Crystal record: La2MnCoO6 (R-3)

This crystal was built from La2MnFeO6 (R-3; itself made from LaFeO3 by substitution) by replacing Fe by Co.

Method
Structure relaxed by PBE in the program VASP. Relaxed separately: the machine-learned potential PET-OMat-S.

Computing times, on virtual CPUs of a shared server
Method | k-points | One run
PBE (VASP) | 7×7×7 | 2.7 min on 8 CPUs
PET-OMat-S | n/a | under 1 s on 1 CPU
One run is the wall time to compute the 10-atom cell from scratch, at fixed geometry with those k-points, plus any analysis of its bands, orbitals and charges, which differs between methods.

The density of states is a broadened average over interpolated bands, and can be 20% or more from the value at the Fermi level itself. PBE often misses the gap of magnetic compounds like this one. The formation energy's elemental references include antiferromagnetic fcc Mn. Bulk La2MnCoO6 was computed with parallel spins. At its relaxed geometry under PBE, one antiparallel start ends about 145 meV per magnetic atom higher, and no other order was tried.

Properties
Property | Method and value
Formation energy (eV/atom) | PBE gives −2.484
Spin moment per atom (μB) | PBE gives 0.60
Volume per atom (Å³) | PBE gives 11.81, PET-OMat-S gives 12.10
Bulk modulus (GPa) | PET-OMat-S gives 152
Density of states at E_F (states/eV per atom) | PBE gives 0.54

It has no band gap in PBE, and the states at the Fermi level are mainly Co d.

Stability
At 0 K, PET-OMat-S finds no imaginary vibration in a supercell of 80 atoms.

Structure
The crystal is trigonal (R-3). Its primitive cell in fractional coordinates:
a, b, c = 5.461, 5.461, 5.461 Å; α, β, γ = 61.13°, 61.13°, 61.13°
O 0.3186 0.194 0.7411
O 0.7411 0.3186 0.194
O 0.194 0.7411 0.3186
O 0.6814 0.806 0.2589
O 0.2589 0.6814 0.806
O 0.806 0.2589 0.6814
Mn 0.5 0.5 0.5
Co 0 0 0
La 0.25 0.25 0.25
La 0.75 0.75 0.75